Au2CdGeSe2Te2 (Fmm2)

This crystal was modelled from Ag2CdGeSe2Te2 (Fmm2) by replacing Ag by Au.

How was it computed?
r2SCAN: meta-GGA DFT (VASP), gave the structure
PBEsol: plane-wave DFT (Quantum ESPRESSO), relaxed for itself
SevenNet-0: machine-learned potential, relaxed for itself

Computing times, on virtual CPUs of a shared Intel Xeon server
Method | k-points | One run
r2SCAN (VASP) | 7×7×7 | not given
r2SCAN (GPAW) | 7×7×7 | 4.4 min on 8 CPUs
PBEsol (Quantum ESPRESSO) | 7×7×7 | not given
SCAN (VASP) | 7×7×7 | not given
OFR2 (VASP) | 7×7×7 | not given
HSE06 (VASP) | 6×6×6 | not given
SevenNet-0 | n/a | under 1 s on 1 CPU
One run is the wall time to compute the 8-atom cell from scratch, at fixed geometry with those k-points, plus any analysis of its bands, orbitals and charges, which differs between methods. HSE06 (VASP) takes its exact exchange from every second k-point along each axis.

A machine-learned potential finds that this structure, once disturbed, distorts and gains at least 32 meV per atom. The density of states is a broadened average over interpolated bands, and can be 20% or more from the value at the Fermi level itself.

Where are the atoms?
The crystal is orthorhombic (Fmm2). Its primitive cell in POSCAR format:
Au2CdGeSe2Te2
1.0
0 4.3959 6.0267
4.3483 0 6.0267
4.3483 4.3959 0
Ge Se Au Cd Te
1 2 2 1 2
Direct
0.2673 0.2673 0.7327
0.6136 0.1584 0.3864
0.1584 0.6136 0.8416
0.5015 0.5015 0.9985
0.0015 0.0015 0.4985
0.7712 0.7712 0.2288
0.3712 0.8985 0.1015
0.8985 0.3712 0.6288

What is known of its stability?
At 0 K, SevenNet-0 finds almost no stiffness against one strain.

What does the calculation predict?
Property | r2SCAN | PBEsol | SevenNet-0
Formation energy (eV/atom) | −0.176 | −0.084 | −0.236
Volume per atom (Å³) | 28.80 | 28.23 | 29.91
Density of states at E_F (states/eV per atom) | 0.07 | 0.15 | n/a

It has no band gap in r2SCAN, and the states at the Fermi level are mainly Te p and Au d.